Relaxed structures: HgSn3SbP

Films of HgSn3SbP with (010) faces were cut to different thicknesses. Each has the bulk's composition, and bare surfaces. Indices refer to the conventional cell of the ordered crystal (P21/m). The in-plane lattice was held at the bulk's, and all atoms relaxed.

The (010) surface of HgSn3SbP (P21/m), 4.0 Å film, relaxed in PBEsol (VASP):
12
Lattice="11.4066 -0.0234 0 -1.566 7.0333 0 0 0 14.9844" pbc="T T F"
Sb 5.073 5.359 6.171
Sn -1.005 4.745 6.334
Sn 3.129 3.071 6.744
Hg 1.214 0.745 6.772
Sn 2.416 6.509 6.921
P 8.776 2.696 7.075
P 1.064 4.314 7.909
Sn 7.425 0.501 8.064
Sn 6.712 3.939 8.24
Hg 8.627 6.265 8.213
Sn 10.845 2.265 8.65
Sb 4.768 1.651 8.814

The (010) surface of HgSn3SbP (P21/m), 6.0 Å film, relaxed in PBEsol (VASP):
18
Lattice="11.4066 -0.0234 0 -1.566 7.0333 0 0 0 16.9688" pbc="T T F"
Hg 3.046 0.424 6.007
P 8.624 3.281 6.326
Sb 3.737 3.913 6.254
Sn -0.98 5.536 6.702
Sn 7.793 0.697 6.821
Sn 6.474 4.503 7.056
Sb 5.534 1.53 8.484
Sn 2.438 2.391 8.484
Sn 9.917 2.654 8.484
P 0.66 4.586 8.484
Sn 3.117 5.683 8.484
Hg 8.629 6.831 8.484
Sn 6.474 4.503 9.913
Sn 7.793 0.697 10.148
Sn -0.98 5.536 10.267
P 8.624 3.281 10.643
Sb 3.737 3.913 10.715
Hg 3.046 0.424 10.962

The (010) surface of HgSn3SbP (P21/m), 7.9 Å film, relaxed in PBEsol (VASP):
24
Lattice="11.4066 -0.0234 0 -1.566 7.0333 0 0 0 18.9531" pbc="T T F"
Sb 2.905 6.807 6.231
P 8.809 2.469 6.269
Sn 10.091 5.299 6.519
Hg 1.6 0.992 6.621
Sn 2.601 3.956 7.119
Sn 7.082 4.193 7.118
Sn 7.249 0.505 7.172
Sn 10.493 2.005 8.218
P 0.285 4.364 8.286
Sn 3.838 0.427 8.927
Hg 8.559 6.073 8.873
Sb 5.949 2.468 9.286
Sb 3.891 4.542 9.667
Sn 6.002 6.583 10.027
Hg 1.282 0.937 10.08
P 9.556 2.646 10.667
Sn -0.653 5.005 10.736
Sn 2.759 2.817 11.835
Sn 7.239 3.054 11.834
Sn 2.591 6.505 11.781
Hg 8.24 6.018 12.332
Sn -0.25 1.711 12.434
Sb 6.936 0.203 12.722
P 1.032 4.541 12.684
